Relaxed structures: Zn2GaNO2

In Zn2GaNO2, every Ga atom was replaced by Al or In. Each began in the structure of Zn2GaNO2, and the atoms and the lattice relaxed within its symmetry.

Zn2GaNO2 (Cmc21), relaxed in r2SCAN (our DFT code):
{"group": "Cmc2_1", "cell": {"a": 9.606, "b": 5.59, "c": 5.23}, "sites": [["Ga", "4a", 0, 0.3443, 0.0064], ["N", "4a", 0, 0.3434, 0.3673], ["O", "8b", 0.1602, 0.1729, 0.8886], ["Zn", "8b", 0.1613, 0.1708, 0.5006]]}

Zn2GaNO2 (Cmc21), relaxed in PBEsol+U (VASP):
{"group": "Cmc2_1", "cell": {"a": 9.423, "b": 5.461, "c": 5.117}, "sites": [["Ga", "4a", 0, 0.343, 0.007], ["N", "4a", 0, 0.3339, 0.3751], ["O", "8b", 0.1648, 0.1689, 0.8837], ["Zn", "8b", 0.1631, 0.1687, 0.5013]]}

Zn2GaNO2 (Cmc21), relaxed in r2SCAN-L (VASP):
{"group": "Cmc2_1", "cell": {"a": 9.654, "b": 5.614, "c": 5.257}, "sites": [["Ga", "4a", 0, 0.3448, 0.0079], ["N", "4a", 0, 0.3436, 0.3677], ["O", "8b", 0.1601, 0.1732, 0.8884], ["Zn", "8b", 0.1613, 0.1708, 0.4999]]}

Zn2GaNO2 (Cmc21), relaxed in LDA (SIESTA):
{"group": "Cmc2_1", "cell": {"a": 9.498, "b": 5.535, "c": 5.17}, "sites": [["Ga", "4a", 0, 0.3436, 0.0056], ["N", "4a", 0, 0.3419, 0.3682], ["O", "8b", 0.1617, 0.1711, 0.8874], ["Zn", "8b", 0.1618, 0.1701, 0.5018]]}

Zn2AlNO2 (Cmc21), relaxed in r2SCAN-L (VASP):
{"group": "Cmc2_1", "cell": {"a": 9.494, "b": 5.548, "c": 5.191}, "sites": [["Al", "4a", 0, 0.3408, 0.0036], ["N", "4a", 0, 0.3567, 0.3576], ["O", "8b", 0.1544, 0.1765, 0.8958], ["Zn", "8b", 0.159, 0.1761, 0.4996]]}

Zn2AlNO2 (Cmc21), relaxed in LDA (SIESTA):
{"group": "Cmc2_1", "cell": {"a": 9.344, "b": 5.468, "c": 5.107}, "sites": [["Al", "4a", 0, 0.3396, 0.0021], ["N", "4a", 0, 0.3537, 0.3594], ["O", "8b", 0.1564, 0.1739, 0.894], ["Zn", "8b", 0.1599, 0.1751, 0.5013]]}

Zn2InNO2 (Cmc21), relaxed in PBEsol (our DFT code):
{"group": "Cmc2_1", "cell": {"a": 10.087, "b": 5.755, "c": 5.368}, "sites": [["In", "4a", 0, 0.3305, 0.9973], ["N", "4a", 0, 0.3158, 0.6042], ["O", "8b", 0.1748, 0.1597, 0.1232], ["Zn", "8b", 0.1655, 0.1692, 0.4999]]}

Zn2InNO2 (Cmc21), relaxed in PBEsol+U (VASP):
{"group": "Cmc2_1", "cell": {"a": 9.95, "b": 5.623, "c": 5.22}, "sites": [["In", "4a", 0, 0.3271, 0.9999], ["N", "4a", 0, 0.3063, 0.5946], ["O", "8b", 0.1797, 0.1557, 0.1266], ["Zn", "8b", 0.1676, 0.1678, 0.5001]]}

Zn2InNO2 (Cmc21), relaxed in r2SCAN-L (VASP):
{"group": "Cmc2_1", "cell": {"a": 10.159, "b": 5.791, "c": 5.404}, "sites": [["In", "4a", 0, 0.3304, 0.9973], ["N", "4a", 0, 0.3163, 0.6046], ["O", "8b", 0.1745, 0.1601, 0.1229], ["Zn", "8b", 0.1654, 0.1694, 0.5001]]}

Zn2InNO2 (Cmc21), relaxed in LDA (SIESTA):
{"group": "Cmc2_1", "cell": {"a": 10.015, "b": 5.694, "c": 5.3}, "sites": [["In", "4a", 0, 0.3295, 0.9988], ["N", "4a", 0, 0.3145, 0.6032], ["O", "8b", 0.1758, 0.1588, 0.1237], ["Zn", "8b", 0.1663, 0.1687, 0.4992]]}

Zn2InNO2 (Cmc21), held on the lattice of Zn2GaNO2, relaxed in r2SCAN (our DFT code):
{"group": "Cmc2_1", "cell": {"a": 9.606, "b": 5.59, "c": 5.23}, "sites": [["In", "4a", 0, 0.3287, 0.0017], ["N", "4a", 0, 0.3173, 0.395], ["O", "8b", 0.1765, 0.1548, 0.874], ["Zn", "8b", 0.1666, 0.1679, 0.5038]]}

Zn2InNO2 (Cmc21), held on the lattice of Zn2GaNO2, relaxed in PBEsol (our DFT code):
{"group": "Cmc2_1", "cell": {"a": 9.6, "b": 5.582, "c": 5.229}, "sites": [["In", "4a", 0, 0.3286, 0.002], ["N", "4a", 0, 0.3173, 0.3948], ["O", "8b", 0.1768, 0.1544, 0.8737], ["Zn", "8b", 0.1663, 0.1684, 0.504]]}

Zn2InNO2 (Cmc21), held on the lattice of Zn2GaNO2, relaxed in r2SCAN-L (VASP):
{"group": "Cmc2_1", "cell": {"a": 9.654, "b": 5.615, "c": 5.257}, "sites": [["In", "4a", 0, 0.3275, 0.0017], ["N", "4a", 0, 0.3191, 0.3941], ["O", "8b", 0.1763, 0.1529, 0.874], ["Zn", "8b", 0.1664, 0.1707, 0.5042]]}

Zn2InNO2 (Cmc21), held on the lattice of Zn2GaNO2, relaxed in LDA (SIESTA):
{"group": "Cmc2_1", "cell": {"a": 9.498, "b": 5.535, "c": 5.17}, "sites": [["In", "4a", 0, 0.3277, 0.0007], ["N", "4a", 0, 0.3175, 0.3948], ["O", "8b", 0.1775, 0.1525, 0.8737], ["Zn", "8b", 0.1668, 0.1686, 0.5047]]}
